Sr5N2S2 (C2/m)

The starting structure is a calculated one from the Alexandria database (agm003317136).

How was it computed?
The geometry is from PBEsol (our DFT code, 420 eV cutoff) under symmetry constraints. Single-point runs followed with the hybrid HSE06 (our DFT code). Values from the machine-learned potential PET-OMAD-S and r2SCAN (our DFT code) follow a separate relaxation.

Computing times, on virtual CPUs of a shared AMD EPYC server
Method | k-points | One run
PBEsol (our DFT code) | 6×6×4 | 50 s on 1 CPU
r2SCAN (our DFT code) | 6×6×4 | 43 s on 1 CPU
TASK (VASP) | 6×6×4 | not given
HISS (our DFT code) | 3×3×2 | 46 s on 1 CPU
HSE06 (our DFT code) | 3×3×2 | 42 s on 1 CPU
PET-OMAD-S | n/a | under 1 s on 1 CPU
One run is the wall time to compute the 9-atom cell from scratch, at fixed geometry with those k-points, plus any analysis of its bands, orbitals and charges, which differs between methods.

The formation energy's elemental references include the S8 molecule.

What does the calculation predict?
Property | PBEsol | HSE06 | PET-OMAD-S | r2SCAN
Band gap (eV) | 0.78 | 1.70 | n/a | 1.13
Formation energy (eV/atom) | −1.266 | n/a | −1.280 | −1.420
Volume per atom (Å³) | 24.38 | n/a | 24.45 | 25.19
Bulk modulus (GPa) | 53 | n/a | 50 | 52
Harmonic-mean electron mass (m_e) | 0.278 | n/a | n/a | 0.318
Harmonic-mean hole mass (m_e) | 2.09 | n/a | n/a | 2.30
Shear modulus (GPa) | 26 | n/a | 26 | 26
Debye temperature from elasticity (K) | 292 | n/a | 290 | 295
Highest TO phonon at Γ (cm⁻¹) | 376 | n/a | 380 | 381

In PBEsol the gap is indirect; the valence edge is mainly N p. TASK in the program VASP disagrees on the band gap, giving 2.33 eV.

What is known of its stability?
At 0 K, PBEsol finds no imaginary vibration at the zone centre.

Where are the atoms?
data_Sr5N2S2
_symmetry_space_group_name_H-M 'C2/m'
_symmetry_Int_Tables_number 12
_cell_length_a 13.811
_cell_length_b 4.875
_cell_length_c 7.973
_cell_angle_alpha 90
_cell_angle_beta 125.16
_cell_angle_gamma 90
loop_
_atom_site_label
_atom_site_fract_x
_atom_site_fract_y
_atom_site_fract_z
N1 0.1106 0 0.4176
S1 0.3792 0 0.0327
Sr1 0 0 0
Sr2 0.1213 0 0.7388
Sr3 0.3537 0 0.622